Relaxed structures: ScGaO3

The amount of N in ScGaO3 was varied, by putting it in place of one O atom (next to 1 Ga and 2 Sc) in cells of 30, 20 and 10 atoms. In each cell the atoms and the lattice relaxed.

N substituting for O (next to 1 Ga and 2 Sc) in ScGaO3 (C2/m), 5.56% N, spin-polarized, relaxed in PBEsol (VASP):
30
Lattice="-1.3392 -3.1707 5.8204 -5.0475 -1.5853 -5.9307 6.3878 -4.7576 0.1098" pbc="T T T"
O 0.863 -4.769 -4.357
Sc -3.479 -3.201 -4.043
O -1.435 -3.175 -3.34
O -3.588 -4.778 -2.603
O 2.778 -6.347 -2.457
Sc -1.558 -4.761 -1.848
Sc -1.578 -1.585 -1.845
O 0.478 -7.928 -1.535
O 0.492 -4.755 -1.486
Ga -4.947 -4.76 -1.331
Ga 1.42 -6.353 -1.177
Ga 1.418 -3.157 -1.178
O -1.873 -6.336 -0.586
O -1.891 -3.179 -0.593
O 4.494 -4.757 -0.483
N -4.462 -4.749 0.464
O 1.864 -6.339 0.605
O 1.879 -3.18 0.598
Ga -1.422 -6.341 1.197
Ga -1.433 -3.169 1.19
Ga 4.948 -4.761 1.3
O -0.471 -1.579 1.446
O -0.485 -4.752 1.472
Sc 1.571 -4.756 1.846
Sc 1.56 -7.898 1.905
O -2.781 -3.164 2.481
O 3.609 -4.76 2.59
O 1.444 -6.317 3.367
Sc 3.476 -6.339 4.092
O -0.872 -4.759 4.302

N substituting for O (next to 1 Ga and 2 Sc) in ScGaO3 (C2/m), 8.33% N, spin-polarized, relaxed in PBEsol (VASP):
20
Lattice="0.001 -6.3499 -0.0005 6.3806 1.5864 0.1188 -1.331 3.1756 5.8375" pbc="T T T"
O 1.847 -3.177 0.616
N 1.926 0.003 0.583
Ga 4.965 -1.586 1.305
Ga 4.935 1.585 1.311
O 5.902 -3.188 1.573
O 5.91 0.013 1.573
Sc 1.557 -4.74 1.908
Sc 1.569 -1.611 1.902
O 3.622 -1.584 2.6
O 3.6 1.583 2.606
O 1.465 -3.171 3.361
O 1.439 -0.004 3.385
Sc 3.469 -0.001 4.103
Sc 3.493 3.175 4.104
O -0.861 -1.584 4.306
O -0.848 1.585 4.304
Ga 0.101 -3.17 4.629
Ga 0.08 -0.004 4.669
O 3.161 -1.594 5.36
O 3.175 1.593 5.361

N substituting for O (next to 1 Ga and 2 Sc) in ScGaO3 (C2/m), 16.7% N, spin-polarized, relaxed in PBEsol (VASP):
10
Lattice="0 3.1831 0 -1.2959 0 5.8882 6.3618 -1.5916 0.1526" pbc="T T T"
N 1.873 0 0.623
Ga 4.937 1.592 1.326
O 5.9 0 1.59
Sc 1.554 1.592 1.998
O 3.618 1.592 2.644
O 1.469 0 3.439
Sc 3.501 0 4.156
O -0.826 1.592 4.291
Ga 0.1 0 4.714
O 3.204 1.592 5.423
